Relaxed structures from a DFT study of Mo on Dy's site in Dy2O3 (Ia-3)

They can include metastable forms and reference structures, such as a clean host or a free molecule. Learned potentials proposed many of the starting structures, and made any amorphous part.

A periodic cell (Dy31MoO48, charge +3), relaxed in r2SCAN:
80
Lattice="0 0 -10.5989 0 10.5989 0 10.5989 0 0" pbc="T T T"
Dy 7.93 2.292 -10.583
Dy 2.675 3.008 -10.538
O 9.287 9.361 -9.838
O 3.835 1.381 -9.562
O 6.822 3.909 -9.571
O 1.488 6.737 -9.561
O 9.837 1.31 -9.365
O 1.233 9.837 -9.291
O 1.039 3.836 -9.22
O 6.349 6.809 -9.247
O 4.167 9.105 -9.237
O 6.736 1.041 -9.112
O 3.923 4.25 -9.102
O 9.233 6.429 -9.107
Dy 5.324 2.664 -8.283
Dy 0.018 7.932 -8.31
Dy 3.007 0.064 -7.926
Dy 2.317 5.326 -7.937
Dy 7.615 5.318 -7.946
Dy 8.305 10.579 -7.934
Dy 0.063 2.676 -7.592
Dy 5.279 7.943 -7.62
O 1.38 1.04 -6.765
O 9.243 4.249 -6.812
O 3.915 6.359 -6.785
O 6.688 9.567 -6.826
O 4.25 1.499 -6.677
O 6.358 3.816 -6.685
O 1.03 6.823 -6.692
O 9.556 9.108 -6.739
O 9.103 1.364 -6.433
O 6.781 6.682 -6.362
O 3.788 9.244 -6.352
O 1.498 3.924 -6.35
Dy 5.298 0 -5.302
Dy 10.597 -0.001 -5.302
Dy 2.663 2.318 -5.276
Dy 7.942 2.982 -5.321
Dy 5.298 5.299 -5.303
Dy 10.598 5.3 -5.302
Dy 2.654 7.616 -5.283
Dy 7.934 8.279 -5.328
O 6.809 1.354 -4.252
O 9.098 6.675 -4.253
O 3.816 3.916 -4.243
O 1.494 9.234 -4.171
O 1.04 1.489 -3.863
O 9.567 3.776 -3.913
O 4.239 6.782 -3.92
O 6.347 9.099 -3.927
O 3.909 1.031 -3.779
O 6.681 4.24 -3.82
O 1.353 6.35 -3.791
O 9.216 9.558 -3.838
Dy 5.317 2.655 -2.985
Dy 10.534 7.924 -3.009
Dy 2.291 0.018 -2.67
Dy 2.982 5.28 -2.658
Dy 8.278 5.273 -2.667
Dy 7.589 10.534 -2.678
Dy 10.579 2.668 -2.296
Dy 5.272 7.934 -2.321
O 1.363 4.168 -1.498
O 6.673 6.347 -1.502
O 3.861 9.558 -1.493
O 6.429 1.495 -1.367
O 4.248 3.789 -1.357
O 9.557 6.762 -1.384
O 9.362 0.756 -1.312
O 0.764 9.291 -1.237
O 9.108 3.86 -1.044
O 3.774 6.689 -1.034
O 6.761 9.217 -1.043
O 1.306 1.235 -0.759
Dy 7.922 7.591 -0.066
Dy 5.298 -0.001 -0.003
Mo 10.595 0.001 0
Dy 5.298 5.3 -0.003
Dy 10.597 5.299 -0.002
Dy 2.665 8.305 -0.023

A periodic cell (Dy31MoO48, charge +1, atomic moments summing to 1.9 μB), relaxed in r2SCAN:
80
Lattice="0 0 -10.5989 0 10.5989 0 10.5989 0 0" pbc="T T T"
Dy 7.956 2.286 -10.576
Dy 2.644 2.988 -10.566
O 9.217 9.322 -9.714
O 3.821 1.377 -9.559
O 6.809 3.925 -9.556
O 1.494 6.705 -9.564
O 9.669 1.395 -9.301
O 1.041 3.825 -9.223
O 6.35 6.815 -9.241
O 4.205 9.108 -9.234
O 1.3 9.707 -9.247
O 6.7 1.038 -9.106
O 3.92 4.25 -9.103
O 9.233 6.404 -9.107
Dy 5.314 2.657 -8.29
Dy 0.023 7.975 -8.336
Dy 2.986 0.032 -7.953
Dy 7.614 5.316 -7.953
Dy 8.323 10.592 -7.964
Dy 2.307 5.316 -7.945
Dy 0.023 2.643 -7.619
Dy 5.283 7.951 -7.615
O 1.375 1.042 -6.779
O 9.236 4.251 -6.813
O 3.92 6.35 -6.791
O 6.679 9.557 -6.818
O 4.246 1.498 -6.678
O 6.352 3.812 -6.679
O 1.036 6.818 -6.688
O 9.56 9.107 -6.717
O 9.105 1.369 -6.386
O 1.494 3.921 -6.353
O 6.787 6.678 -6.355
O 3.786 9.238 -6.353
Dy 5.298 0 -5.302
Dy 10.598 -0.001 -5.303
Dy 2.651 2.308 -5.282
Dy 7.951 2.988 -5.313
Dy 5.299 5.3 -5.302
Dy 10.597 5.299 -5.302
Dy 2.645 7.611 -5.292
Dy 7.945 8.29 -5.32
O 6.811 1.361 -4.251
O 3.81 3.92 -4.251
O 9.103 6.677 -4.252
O 1.492 9.23 -4.217
O 1.035 1.49 -3.886
O 9.56 3.78 -3.915
O 4.244 6.787 -3.925
O 6.35 9.101 -3.926
O 3.918 1.04 -3.786
O 6.676 4.246 -3.812
O 1.361 6.348 -3.791
O 9.222 9.557 -3.825
Dy 5.312 2.646 -2.988
Dy 10.573 7.956 -2.984
Dy 2.983 5.281 -2.652
Dy 8.288 5.284 -2.659
Dy 2.274 0.006 -2.64
Dy 7.61 10.565 -2.65
Dy 10.574 2.624 -2.268
Dy 5.284 7.94 -2.316
O 1.363 4.195 -1.496
O 6.676 6.348 -1.5
O 3.897 9.559 -1.499
O 9.295 0.893 -1.358
O 6.393 1.491 -1.37
O 4.246 3.784 -1.362
O 9.556 6.773 -1.381
O 0.93 9.202 -1.305
O 9.102 3.893 -1.041
O 3.787 6.674 -1.049
O 6.775 9.221 -1.043
O 1.379 1.275 -0.887
Mo 0 0 -0.002
Dy 5.297 0 -0.004
Dy 5.298 5.299 -0.003
Dy 10.597 5.298 -0.002
Dy 7.953 7.611 -0.039
Dy 2.641 8.312 -0.027

A periodic cell (Dy31MoO48, charge -1, atomic moments summing to 2 μB), relaxed in r2SCAN:
80
Lattice="0 0 -10.5989 0 10.5989 0 10.5989 0 0" pbc="T T T"
Mo 0.081 0.082 -10.519
Dy 2.573 2.927 -10.549
O 3.866 1.378 -9.586
O 6.794 3.93 -9.556
O 1.494 6.674 -9.569
O 9.158 9.264 -9.565
O 9.504 1.482 -9.243
O 1.014 3.867 -9.223
O 6.342 6.811 -9.234
O 4.242 9.116 -9.236
O 6.672 1.032 -9.106
O 3.915 4.248 -9.095
O 9.216 6.359 -9.115
O 1.358 9.503 -9.119
Dy 5.304 2.647 -8.302
Dy 10.597 7.963 -8.311
Dy 2.926 0.051 -8.027
Dy 2.299 5.306 -7.954
Dy 7.612 5.303 -7.957
Dy 8.312 10.59 -7.977
Dy 0.051 2.574 -7.674
Dy 5.279 7.964 -7.615
O 9.241 4.24 -6.825
O 3.924 6.349 -6.795
O 6.667 9.55 -6.804
O 1.378 1.014 -6.735
O 4.247 1.505 -6.685
O 6.348 3.805 -6.676
O 1.045 6.796 -6.67
O 9.551 9.095 -6.67
O 9.115 1.365 -6.36
O 1.504 3.916 -6.353
O 3.776 9.242 -6.361
O 6.789 6.672 -6.349
Dy 5.289 0 -5.314
Dy 2.647 2.3 -5.296
Dy 7.964 2.986 -5.321
Dy 5.296 5.297 -5.304
Dy 10.598 5.288 -5.311
Dy 2.643 7.613 -5.297
Dy 7.945 8.29 -5.303
Dy 10.593 10.591 -5.293
O 6.809 1.367 -4.259
O 3.805 3.926 -4.252
O 9.104 6.674 -4.254
O 1.485 9.218 -4.242
O 1.033 1.495 -3.928
O 9.55 3.797 -3.933
O 4.252 6.79 -3.928
O 6.346 9.105 -3.927
O 3.93 1.046 -3.805
O 6.672 4.252 -3.811
O 1.366 6.343 -3.79
O 9.221 9.548 -3.805
Dy 5.302 2.645 -2.988
Dy 10.597 7.977 -2.958
Dy 8.29 5.297 -2.656
Dy 2.289 0 -2.638
Dy 7.642 0.001 -2.624
Dy 2.984 5.281 -2.636
Dy 10.59 2.624 -2.288
Dy 5.297 7.946 -2.311
O 1.364 4.241 -1.485
O 6.673 6.346 -1.496
O 3.93 9.552 -1.507
O 9.264 1.036 -1.441
O 6.357 1.487 -1.384
O 4.238 3.777 -1.359
O 9.545 6.796 -1.378
O 1.035 9.161 -1.336
O 1.482 1.359 -1.097
O 6.794 9.222 -1.055
O 9.094 3.93 -1.048
O 3.797 6.668 -1.05
Dy 7.961 2.288 -0.003
Dy 5.287 5.29 -0.001
Dy 10.59 5.308 -0.007
Dy 7.975 7.644 -0.002
Dy 2.625 8.314 -0.01
Dy 5.307 10.595 -0.011

A periodic cell (Dy31MoO48, atomic moments summing to 2.8 μB), relaxed in r2SCAN:
80
Lattice="0 0 -10.5989 0 10.5989 0 10.5989 0 0" pbc="T T T"
Dy 7.973 2.273 -10.59
Dy 2.636 2.978 -10.587
O 3.818 1.376 -9.557
O 6.805 3.922 -9.558
O 1.495 6.689 -9.563
O 9.161 9.262 -9.621
O 9.616 1.435 -9.265
O 1.044 3.818 -9.225
O 6.345 6.807 -9.236
O 4.23 9.107 -9.231
O 1.335 9.617 -9.166
O 6.688 1.038 -9.105
O 3.924 4.252 -9.102
O 9.228 6.367 -9.11
Dy 5.308 2.652 -8.295
Dy 0.01 7.974 -8.328
Dy 2.977 0.014 -7.965
Dy 7.61 5.309 -7.958
Dy 8.324 10.585 -7.977
Dy 2.305 5.309 -7.949
Dy 0.013 2.636 -7.623
Dy 5.29 7.955 -7.614
O 1.375 1.044 -6.783
O 9.231 4.251 -6.811
O 3.923 6.349 -6.794
O 6.675 9.555 -6.809
O 4.251 1.498 -6.676
O 6.349 3.806 -6.677
O 1.043 6.807 -6.679
O 9.56 9.103 -6.691
O 9.107 1.369 -6.37
O 6.789 6.673 -6.351
O 3.789 9.232 -6.35
O 1.497 3.925 -6.349
Dy 10.597 0 -5.301
Dy 2.651 2.306 -5.292
Dy 7.955 2.987 -5.309
Dy 5.297 5.298 -5.303
Dy 10.596 5.3 -5.303
Dy 2.643 7.611 -5.292
Dy 7.946 8.292 -5.313
Dy 5.297 10.597 -5.302
O 6.806 1.366 -4.255
O 3.806 3.925 -4.252
O 9.098 6.674 -4.253
O 1.489 9.229 -4.235
O 1.038 1.496 -3.913
O 9.555 3.792 -3.925
O 4.25 6.79 -3.927
O 6.346 9.099 -3.928
O 3.921 1.044 -3.794
O 6.673 4.251 -3.811
O 1.365 6.346 -3.794
O 9.221 9.553 -3.819
Dy 5.308 2.644 -2.99
Dy 10.585 7.961 -2.981
Dy 8.292 5.287 -2.654
Dy 2.273 0.011 -2.627
Dy 2.986 5.292 -2.645
Dy 7.619 10.586 -2.64
Dy 10.585 2.624 -2.276
Dy 5.286 7.947 -2.309
O 1.369 4.231 -1.494
O 6.672 6.347 -1.503
O 3.909 9.562 -1.498
O 9.262 0.981 -1.438
O 6.365 1.49 -1.372
O 4.25 3.79 -1.369
O 9.552 6.781 -1.379
O 0.98 9.163 -1.339
O 1.436 1.336 -0.984
O 9.102 3.91 -1.039
O 3.792 6.676 -1.045
O 6.78 9.222 -1.048
Mo -0.001 0 -0.002
Dy 5.299 -0.001 -0.003
Dy -0.001 5.3 -0.003
Dy 5.298 5.298 -0.004
Dy 7.96 7.62 -0.015
Dy 2.623 8.325 -0.015

A periodic cell (Dy31MoO48, charge +2, atomic moments summing to 1 μB), relaxed in r2SCAN:
80
Lattice="0 0 -10.5989 0 10.5989 0 10.5989 0 0" pbc="T T T"
Dy 7.949 2.281 -10.581
Dy 2.657 2.993 -10.553
O 9.262 9.341 -9.761
O 3.828 1.377 -9.562
O 6.819 3.914 -9.564
O 1.491 6.72 -9.562
O 9.758 1.336 -9.344
O 1.256 9.759 -9.265
O 1.038 3.829 -9.224
O 6.35 6.812 -9.244
O 4.181 9.105 -9.237
O 6.719 1.039 -9.109
O 3.921 4.248 -9.104
O 9.233 6.416 -9.108
Dy 5.319 2.659 -8.288
Dy 0.018 7.95 -8.32
Dy 8.316 10.579 -7.953
Dy 2.992 0.049 -7.943
Dy 2.312 5.32 -7.942
Dy 7.614 5.316 -7.95
Dy 0.048 2.658 -7.608
Dy 5.28 7.947 -7.618
O 1.376 1.039 -6.772
O 9.241 4.247 -6.815
O 3.917 6.355 -6.788
O 6.683 9.562 -6.823
O 4.247 1.497 -6.679
O 6.354 3.814 -6.683
O 1.036 6.82 -6.687
O 9.559 9.106 -6.723
O 9.104 1.365 -6.419
O 1.497 3.922 -6.352
O 6.784 6.68 -6.358
O 3.785 9.242 -6.354
Dy 5.298 0 -5.302
Dy 10.597 -0.001 -5.302
Dy 2.658 2.313 -5.281
Dy 7.946 2.983 -5.32
Dy 5.298 5.299 -5.302
Dy 10.598 5.299 -5.302
Dy 2.65 7.615 -5.285
Dy 7.938 8.285 -5.322
O 6.812 1.357 -4.25
O 9.1 6.676 -4.251
O 3.813 3.918 -4.246
O 1.493 9.234 -4.185
O 1.038 1.492 -3.881
O 9.561 3.778 -3.917
O 4.242 6.785 -3.921
O 6.349 9.101 -3.925
O 3.913 1.036 -3.781
O 6.679 4.243 -3.817
O 1.356 6.351 -3.788
O 9.22 9.559 -3.832
Dy 5.316 2.651 -2.987
Dy 10.549 7.941 -2.996
Dy 2.28 0.019 -2.651
Dy 2.982 5.281 -2.654
Dy 8.284 5.279 -2.662
Dy 7.604 10.55 -2.661
Dy 10.578 2.648 -2.284
Dy 5.278 7.939 -2.316
O 1.364 4.182 -1.496
O 6.675 6.35 -1.5
O 3.877 9.56 -1.495
O 6.415 1.494 -1.367
O 4.246 3.786 -1.359
O 9.558 6.769 -1.38
O 9.34 0.839 -1.338
O 0.84 9.262 -1.26
O 9.105 3.878 -1.042
O 3.777 6.684 -1.04
O 6.768 9.221 -1.042
O 1.334 1.257 -0.842
Dy 7.94 7.605 -0.051
Dy 5.298 0 -0.003
Mo 10.598 0 -0.002
Dy 5.298 5.299 -0.003
Dy 10.597 5.299 -0.002
Dy 2.647 8.317 -0.022

A periodic cell (Dy31MoO48, charge +3), relaxed in r2SCAN:
80
Lattice="0 0 -10.5989 0 10.5989 0 10.5989 0 0" pbc="T T T"
Dy 7.963 7.623 -10.597
O 6.78 3.933 -9.541
O 1.494 6.741 -9.525
O 9.189 9.239 -9.545
O 3.569 1.198 -9.301
O 9.544 1.505 -9.235
O 1.026 3.845 -9.241
O 6.307 6.837 -9.235
O 6.642 1.059 -9.104
O 3.915 4.188 -9.105
O 9.217 6.367 -9.079
O 4.164 9.286 -9.101
O 1.586 9.746 -8.91
Dy 5.326 2.675 -8.27
Dy 10.581 7.917 -8.257
Mo 2.999 0.003 -7.952
Dy 8.299 0.001 -7.952
Dy 2.311 5.299 -7.952
Dy 7.608 5.298 -7.951
Dy 10.582 2.68 -7.646
Dy 5.324 7.925 -7.634
O 1.586 0.86 -6.999
O 4.167 1.314 -6.803
O 9.217 4.231 -6.823
O 3.915 6.41 -6.798
O 6.641 9.541 -6.8
O 6.308 3.762 -6.667
O 1.026 6.753 -6.661
O 9.543 9.094 -6.667
O 3.56 9.399 -6.608
O 9.188 1.36 -6.357
O 1.494 3.858 -6.377
O 6.779 6.666 -6.362
Dy 5.363 0.01 -5.275
Dy 2.679 2.297 -5.303
Dy 7.964 2.975 -5.305
Dy 5.294 5.307 -5.294
Dy 10.587 5.269 -5.295
Dy 2.586 7.574 -5.283
Dy 7.952 8.262 -5.301
Dy 10.587 10.54 -5.275
O 6.791 1.348 -4.286
O 3.791 3.906 -4.275
O 9.117 6.666 -4.251
O 1.524 9.219 -4.241
O 1.071 1.495 -3.995
O 9.541 3.79 -3.934
O 4.237 6.807 -3.936
O 6.338 9.11 -3.933
O 3.948 1.033 -3.846
O 6.665 4.244 -3.819
O 1.378 6.338 -3.823
O 9.249 9.556 -3.81
Dy 5.297 2.661 -2.99
Dy 0.003 7.934 -2.965
Dy 2.336 0.001 -2.652
Dy 7.625 -0.001 -2.651
Dy 2.994 5.299 -2.652
Dy 8.276 5.299 -2.652
Dy 0.004 2.664 -2.338
Dy 5.297 7.939 -2.313
O 9.249 1.044 -1.493
O 1.379 4.261 -1.48
O 6.666 6.354 -1.485
O 3.947 9.567 -1.459
O 6.339 1.491 -1.371
O 4.236 3.792 -1.368
O 9.541 6.809 -1.369
O 1.071 9.105 -1.309
O 1.524 1.381 -1.062
O 9.118 3.933 -1.053
O 3.792 6.692 -1.029
O 6.792 9.25 -1.017
Dy 10.589 0.058 -0.027
Dy 7.953 2.337 -0.004
Dy 2.586 3.025 -0.021
Dy 5.295 5.292 -0.01
Dy 10.587 5.329 -0.009
Dy 2.68 8.301 -0.001
Dy 5.362 10.59 -0.029

A periodic cell (Dy31MoO48, charge +1, atomic moments summing to 1.9 μB), relaxed in r2SCAN:
80
Lattice="0 0 -10.5989 0 10.5989 0 10.5989 0 0" pbc="T T T"
Dy 0.016 0.039 -10.594
Dy 2.62 2.991 -10.595
Dy 7.957 7.618 -10.594
Dy 2.671 8.315 -10.581
Dy 5.305 10.594 -10.588
O 9.156 9.239 -9.553
O 6.787 3.93 -9.55
O 1.5 6.706 -9.542
O 3.639 1.265 -9.395
O 9.546 1.505 -9.227
O 1.036 3.82 -9.235
O 6.323 6.819 -9.229
O 4.228 9.188 -9.177
O 6.655 1.053 -9.103
O 3.92 4.22 -9.101
O 9.228 6.368 -9.087
O 1.5 9.662 -8.99
Dy 5.291 2.638 -8.27
Dy 0.019 7.958 -8.276
Mo 2.991 0 -7.952
Dy 8.297 0.001 -7.951
Dy 2.309 5.299 -7.951
Dy 7.607 5.299 -7.951
Dy 0.019 2.64 -7.626
Dy 5.291 7.961 -7.633
O 1.5 0.938 -6.913
O 9.228 4.232 -6.816
O 3.92 6.379 -6.802
O 6.655 9.546 -6.8
O 4.228 1.411 -6.727
O 6.322 3.78 -6.674
O 1.036 6.779 -6.668
O 9.545 9.094 -6.675
O 3.638 9.335 -6.509
O 1.5 3.893 -6.36
O 6.787 6.669 -6.353
O 9.156 1.361 -6.349
Dy 5.305 0.005 -5.316
Dy 2.671 2.284 -5.322
Dy 7.957 2.981 -5.309
Dy 5.296 5.307 -5.303
Dy 10.594 5.283 -5.302
Dy 2.62 7.608 -5.308
Dy 7.946 8.279 -5.301
Dy 0.017 10.56 -5.309
O 6.782 1.357 -4.284
O 3.798 3.917 -4.268
O 9.111 6.669 -4.254
O 1.509 9.218 -4.238
O 1.053 1.491 -3.973
O 9.547 3.796 -3.934
O 4.244 6.811 -3.938
O 6.337 9.103 -3.932
O 3.932 1.034 -3.826
O 6.67 4.249 -3.814
O 1.377 6.344 -3.819
O 9.239 9.561 -3.814
Dy 5.295 2.65 -2.998
Dy 0.001 7.947 -2.98
Dy 2.317 0 -2.652
Dy 7.604 0 -2.652
Dy 2.991 5.299 -2.652
Dy 8.284 5.3 -2.652
Dy 0.002 2.652 -2.324
Dy 5.296 7.949 -2.306
O 9.239 1.039 -1.49
O 1.377 4.255 -1.484
O 6.67 6.35 -1.49
O 3.932 9.565 -1.479
O 6.337 1.496 -1.372
O 4.244 3.788 -1.365
O 9.548 6.803 -1.371
O 1.053 9.108 -1.332
O 1.509 1.381 -1.066
O 9.111 3.93 -1.051
O 3.799 6.682 -1.036
O 6.783 9.242 -1.02
Dy 7.947 2.32 -0.002
Dy 5.296 5.292 -0.001
Dy 10.593 5.315 -0.002

A periodic cell (Dy31MoO48, charge -1, atomic moments summing to 1.9 μB), relaxed in r2SCAN:
80
Lattice="0 0 -10.5989 0 10.5989 0 10.5989 0 0" pbc="T T T"
Dy 5.286 5.313 -10.597
Dy 10.588 5.318 -10.593
Dy 7.967 7.622 -10.587
Dy 2.666 8.326 -10.569
Dy 5.28 0.009 -10.541
O 3.981 1.554 -9.85
O 6.769 3.925 -9.562
O 1.496 6.707 -9.552
O 9.142 9.239 -9.553
O 9.546 1.515 -9.235
O 1.025 3.823 -9.238
O 6.335 6.825 -9.232
O 6.693 1.033 -9.081
O 3.908 4.288 -9.105
O 9.225 6.351 -9.087
O 4.14 9.16 -9.084
O 1.412 9.68 -9.077
Dy 5.224 2.581 -8.326
Dy 0.075 8.007 -8.244
Dy 2.286 5.292 -7.955
Dy 7.595 5.287 -7.956
Dy 8.31 0 -7.943
Dy 0.006 2.64 -7.622
Dy 5.303 7.965 -7.592
Mo 2.74 10.245 -7.647
O 1.4 1.023 -6.891
O 9.21 4.236 -6.807
O 3.902 6.357 -6.813
O 6.703 9.55 -6.797
O 4.171 1.356 -6.732
O 6.309 3.774 -6.676
O 0.975 6.695 -6.68
O 9.519 9.074 -6.67
O 9.14 1.355 -6.344
O 1.492 3.89 -6.348
O 6.789 6.658 -6.344
O 3.921 9.206 -6.248
Dy 2.571 7.666 -5.396
Dy 0.099 10.508 -5.372
Dy 5.339 0.026 -5.323
Dy 2.671 2.274 -5.334
Dy 7.943 2.978 -5.319
Dy 5.274 5.303 -5.313
Dy 10.589 5.269 -5.29
Dy 7.954 8.279 -5.288
O 3.792 3.917 -4.282
O 6.815 1.385 -4.247
O 9.101 6.656 -4.241
O 1.517 9.214 -4.159
O 1.065 1.479 -3.972
O 9.524 3.783 -3.93
O 4.25 6.813 -3.947
O 6.36 9.114 -3.927
O 3.949 1.05 -3.805
O 6.66 4.262 -3.812
O 1.358 6.356 -3.835
O 9.252 9.539 -3.816
Dy 5.304 2.657 -2.978
Dy 0.005 7.951 -2.97
Dy 2.992 5.338 -2.686
Dy 2.331 0.014 -2.632
Dy 8.276 5.296 -2.647
Dy 7.625 10.594 -2.648
Dy 0.001 2.649 -2.336
Dy 5.301 7.96 -2.319
O 9.239 1.05 -1.494
O 1.348 4.293 -1.544
O 6.668 6.35 -1.494
O 3.938 9.55 -1.465
O 6.365 1.485 -1.38
O 4.258 3.872 -1.416
O 9.545 6.798 -1.367
O 1.047 9.113 -1.326
O 1.483 1.405 -1.077
O 6.816 9.221 -1.052
O 9.101 3.928 -1.045
O 3.795 6.705 -1.041
Dy 0.013 0.043 0.001
Dy 7.934 2.312 0
Dy 2.657 3.032 -0.039

A periodic cell (Dy31MoO48, charge -1, atomic moments summing to 3.5 μB), relaxed in r2SCAN:
80
Lattice="0 0 -10.5989 0 10.5989 0 10.5989 0 0" pbc="T T T"
Dy 0.035 0.033 -10.576
Dy 5.301 0.003 -10.567
Dy 5.287 5.306 -10.594
Dy 7.946 7.614 -10.593
Dy 2.66 8.323 -10.57
O 3.986 1.521 -9.803
O 6.783 3.927 -9.562
O 1.493 6.683 -9.559
O 9.117 9.231 -9.559
O 9.553 1.509 -9.23
O 1.022 3.828 -9.231
O 6.323 6.819 -9.23
O 4.186 9.191 -9.151
O 6.707 1.036 -9.096
O 3.913 4.28 -9.1
O 9.214 6.34 -9.101
O 1.353 9.542 -9.089
Dy 5.261 2.603 -8.33
Dy 0.007 7.947 -8.28
Dy 2.295 5.299 -7.951
Dy 7.583 5.3 -7.953
Mo 2.788 10.597 -7.942
Dy 8.31 10.598 -7.949
Dy 0.013 2.646 -7.62
Dy 5.261 7.994 -7.58
O 1.353 1.044 -6.799
O 4.178 1.405 -6.757
O 9.215 4.257 -6.805
O 3.913 6.325 -6.8
O 6.702 9.558 -6.805
O 6.323 3.782 -6.675
O 1.026 6.774 -6.668
O 9.554 9.088 -6.667
O 9.116 1.368 -6.34
O 1.493 3.916 -6.343
O 6.784 6.67 -6.341
O 3.944 9.11 -6.146
Dy 2.658 2.277 -5.33
Dy 7.945 2.986 -5.311
Dy 5.287 5.291 -5.311
Dy 10.593 5.292 -5.299
Dy 2.653 7.604 -5.298
Dy 7.945 8.288 -5.299
Dy 0.026 10.569 -5.314
Dy 5.298 10.592 -5.336
O 6.808 1.383 -4.253
O 3.797 3.912 -4.272
O 9.1 6.669 -4.25
O 1.494 9.214 -4.224
O 1.051 1.489 -3.945
O 9.543 3.798 -3.933
O 4.257 6.767 -3.912
O 6.363 9.106 -3.925
O 3.935 1.05 -3.816
O 6.668 4.257 -3.807
O 1.355 6.335 -3.792
O 9.236 9.549 -3.807
Dy 5.303 2.646 -2.988
Dy 0.002 7.952 -2.978
Dy 7.614 0.001 -2.652
Dy 2.995 5.301 -2.651
Dy 8.283 5.297 -2.651
Dy 2.323 0 -2.649
Dy 0.001 2.647 -2.322
Dy 5.302 7.954 -2.316
O 9.241 1.046 -1.492
O 1.355 4.267 -1.516
O 6.669 6.342 -1.496
O 3.936 9.548 -1.489
O 6.372 1.493 -1.386
O 4.257 3.839 -1.397
O 9.543 6.8 -1.371
O 1.051 9.112 -1.353
O 1.494 1.387 -1.078
O 9.101 3.928 -1.05
O 6.814 9.214 -1.062
O 3.798 6.689 -1.031
Dy 7.946 2.307 -0.005
Dy 2.653 2.999 -0.006
Dy 10.595 5.307 -0.005

A periodic cell (Dy31MoO48, charge -3, atomic moments summing to 1.9 μB), relaxed in r2SCAN:
80
Lattice="0 0 -10.5989 0 10.5989 0 10.5989 0 0" pbc="T T T"
Dy 5.278 5.339 -10.594
Dy 10.562 5.311 -10.584
Dy 7.966 7.616 -10.567
Dy 5.269 0.025 -10.525
Dy 2.643 8.346 -10.505
O 3.997 1.585 -9.819
O 6.79 3.963 -9.571
O 1.451 6.672 -9.636
O 9.12 9.239 -9.566
O 9.536 1.519 -9.262
O 1.031 3.808 -9.242
O 6.32 6.835 -9.212
O 1.334 9.792 -9.245
O 6.7 1.062 -9.081
O 3.901 4.323 -9.122
O 9.208 6.33 -9.116
O 4.209 9.191 -9.108
Dy 5.254 2.642 -8.317
Dy 0.185 8.079 -8.201
Dy 2.271 5.331 -7.973
Dy 8.301 10.586 -7.958
Dy 7.614 5.321 -7.94
Dy 0.047 2.583 -7.629
Dy 5.226 7.964 -7.558
Mo 2.622 9.901 -7.64
O 1.444 0.995 -6.856
O 9.239 4.204 -6.826
O 3.907 6.258 -6.763
O 6.683 9.557 -6.816
O 6.393 3.851 -6.69
O 0.891 6.622 -6.698
O 9.463 9.06 -6.679
O 4.455 1.708 -6.527
O 9.143 1.337 -6.371
O 1.509 3.872 -6.364
O 6.77 6.679 -6.328
O 3.984 9.192 -6.091
Dy 2.518 7.68 -5.478
Dy 2.696 2.264 -5.353
Dy 0.16 10.451 -5.426
Dy 5.35 0.072 -5.342
Dy 7.95 2.964 -5.342
Dy 10.592 5.226 -5.298
Dy 5.272 5.293 -5.296
Dy 7.935 8.283 -5.288
O 9.087 6.632 -4.259
O 6.845 1.393 -4.217
O 3.776 3.924 -4.238
O 1.511 9.18 -4.126
O 1.067 1.455 -3.964
O 9.508 3.765 -3.938
O 4.273 6.795 -3.916
O 6.369 9.126 -3.91
O 3.953 1.037 -3.772
O 6.665 4.239 -3.804
O 1.346 6.326 -3.85
O 9.245 9.508 -3.799
Dy 5.295 2.652 -2.977
Dy 0.003 7.93 -2.982
Dy 8.265 5.293 -2.657
Dy 2.987 5.355 -2.681
Dy 7.621 10.589 -2.654
Dy 2.323 10.596 -2.639
Dy 0.011 2.644 -2.361
Dy 5.281 7.979 -2.316
O 9.208 1.096 -1.542
O 1.345 4.284 -1.547
O 6.661 6.359 -1.5
O 6.357 1.498 -1.374
O 4.262 3.879 -1.406
O 9.525 6.789 -1.376
O 1.031 9.091 -1.358
O 3.928 9.564 -1.444
O 1.478 1.405 -1.093
O 9.086 3.927 -1.073
O 3.794 6.721 -1.025
O 6.811 9.229 -1.036
Dy 10.564 0.022 -0.062
Dy 7.929 2.329 -0.009
Dy 2.653 3.023 -0.036
